Relaxed structures: BaPd2PSb

Biaxial strain was applied to BaPd2PSb in the (001) plane. Positive strain is tensile. Indices refer to the conventional cell of the ordered crystal (P4mm). The atoms and the rest of the lattice relaxed, so that the only stress is the imposed one.

BaPd2PSb (P4mm), relaxed in PBE (VASP):
{"group": "P4mm", "cell": {"a": 4.408, "c": 6.141}, "sites": [["Ba", "1a", 0, 0, 0.9694], ["P", "1b", 0.5, 0.5, 0.7048], ["Pd", "2c", 0, 0.5, 0.5318], ["Sb", "1b", 0.5, 0.5, 0.2622]]}

BaPd2PSb (P4mm), -2% biaxial strain in the (001) plane, relaxed in PBE (VASP):
{"group": "P4mm", "cell": {"a": 4.32, "c": 6.292}, "sites": [["Ba", "1a", 0, 0, 0.9662], ["P", "1b", 0.5, 0.5, 0.706], ["Pd", "2c", 0, 0.5, 0.5321], ["Sb", "1b", 0.5, 0.5, 0.2637]]}

BaPd2PSb (P4mm), -1% biaxial strain in the (001) plane, relaxed in PBE (VASP):
{"group": "P4mm", "cell": {"a": 4.364, "c": 6.21}, "sites": [["Ba", "1a", 0, 0, 0.9682], ["P", "1b", 0.5, 0.5, 0.705], ["Pd", "2c", 0, 0.5, 0.5321], ["Sb", "1b", 0.5, 0.5, 0.2628]]}

BaPd2PSb (P4mm), +1% biaxial strain in the (001) plane, relaxed in PBE (VASP):
{"group": "P4mm", "cell": {"a": 4.452, "c": 6.08}, "sites": [["Ba", "1a", 0, 0, 0.9703], ["P", "1b", 0.5, 0.5, 0.7048], ["Pd", "2c", 0, 0.5, 0.5315], ["Sb", "1b", 0.5, 0.5, 0.2618]]}

BaPd2PSb (P4mm), +2% biaxial strain in the (001) plane, relaxed in PBE (VASP):
{"group": "P4mm", "cell": {"a": 4.496, "c": 6.023}, "sites": [["Ba", "1a", 0, 0, 0.9711], ["P", "1b", 0.5, 0.5, 0.705], ["Pd", "2c", 0, 0.5, 0.5312], ["Sb", "1b", 0.5, 0.5, 0.2614]]}

BaPd2PSb (P4mm), +2% biaxial strain in the (001) plane, other dimensions held, relaxed in PBE (VASP):
{"group": "P4mm", "cell": {"a": 4.496, "c": 6.142}, "sites": [["Ba", "1a", 0, 0, 0.9674], ["P", "1b", 0.5, 0.5, 0.7018], ["Pd", "2c", 0, 0.5, 0.5325], ["Sb", "1b", 0.5, 0.5, 0.266]]}
